Crystal record: CsZnP (P63/mmc)

CsZnP was modelled from KZnP (P63/mmc) by replacing K by Cs.

Method
r2SCAN: meta-GGA DFT (VASP), gave the structure
HSE06: hybrid DFT (VASP), at the r2SCAN geometry

Computing times, on virtual CPUs of a shared Intel Xeon server
Method | k-points | One run
r2SCAN (VASP) | 8×8×3 | not given
rSCAN (Quantum ESPRESSO) | 8×8×3 | 6.2 min on 2 CPUs
TM (VASP) | 8×8×3 | not given
HSE06 (VASP) | 4×4×2 | not given
r2SCANh (VASP) | 4×4×2 | not given
One run is the wall time to compute the 6-atom cell from scratch, at fixed geometry with those k-points, plus any analysis of its bands, orbitals and charges, which differs between methods.

The formation energy's elemental references include orthorhombic P. A mobility here is the drift mobility that phonons alone allow, with no impurities, defects or alloy disorder; a Hall mobility can be 0.6 to 2 times that. It is from the Boltzmann equation at the r2SCAN geometry, with bands fitted to a separate HSE06 run and spin–orbit coupling added. The phonons and couplings are PBEsol's, as the program for them takes no meta-GGA. The phonons are adjusted to match the speeds of sound and zone-centre vibrations of r2SCAN (VASP), and PBEsol's permittivity is lowered by a rule tuned to measured ones. In tests with r2SCAN the mobility was 0.7 to 1.2 times the highest measured one for the purest crystals (Si, Ge, GaAs and InP). Across 33 crystals this ratio was typically 1.3, as it was with PBEsol, and between 0.8 and 5 in four cases out of five. A change of under about 10% can be numerical.

Structure
The crystal is hexagonal (P63/mmc). Its primitive cell in fractional coordinates:
a, b, c = 4.096, 4.096, 11.695 Å; α, β, γ = 90°, 90°, 120°
P 0.3333 0.6667 0.75
P 0.6667 0.3333 0.25
Cs 0 0 0
Cs 0 0 0.5
Zn 0.3333 0.6667 0.25
Zn 0.6667 0.3333 0.75

Properties
Method | Band gap (eV) | Formation energy (eV/atom) | Volume per atom (Å³) | Electron mobility at 300 K (mean over directions), in cm²/(V s)
r2SCAN | 0.69 | −0.528 | 28.32 | 118
HSE06 | 1.10 | n/a | n/a | n/a

In r2SCAN the gap is indirect; the valence edge is mainly P p and Zn p; the conduction edge is mainly Cs d and Zn p. Local-orbital PBEsol in the program GPAW disagrees on the band gap, giving 0.36 eV. TM typically makes a semiconductor's gap 1.0 eV too narrow. TM in the program VASP disagrees on the band gap, giving 0.37 eV.

Stability
At 0 K, r2SCAN finds no imaginary vibration at the zone centre.